Relaxed structures: TiIr3

In TiIr3, one Ti atom in 8 was replaced by La or Er. All runs used one cell of 32 atoms, in which the atoms and the lattice relaxed.

La substituting for Ti in TiIr3 (Pm-3m), 1 in 8, relaxed in r2SCAN (VASP):
{"group": "Pm-3m", "cell": {"a": 7.788}, "sites": [["Ir", "12i", 0, 0.2603, 0.2603], ["Ir", "12j", 0.2515, 0.2515, 0.5], ["La", "1a", 0, 0, 0], ["Ti", "1b", 0.5, 0.5, 0.5], ["Ti", "3c", 0, 0.5, 0.5], ["Ti", "3d", 0, 0, 0.5]]}

La substituting for Ti in TiIr3 (Pm-3m), 1 in 8, relaxed in PBEsol (VASP):
{"group": "Pm-3m", "cell": {"a": 7.737}, "sites": [["Ir", "12i", 0, 0.2596, 0.2596], ["Ir", "12j", 0.2515, 0.2515, 0.5], ["La", "1a", 0, 0, 0], ["Ti", "1b", 0.5, 0.5, 0.5], ["Ti", "3c", 0, 0.5, 0.5], ["Ti", "3d", 0, 0, 0.5]]}

La substituting for Ti in TiIr3 (Pm-3m), 1 in 8, relaxed in OFR2 (VASP):
{"group": "Pm-3m", "cell": {"a": 7.753}, "sites": [["Ir", "12i", 0, 0.26, 0.26], ["Ir", "12j", 0.2515, 0.2515, 0.5], ["La", "1a", 0, 0, 0], ["Ti", "1b", 0.5, 0.5, 0.5], ["Ti", "3c", 0, 0.5, 0.5], ["Ti", "3d", 0, 0, 0.5]]}
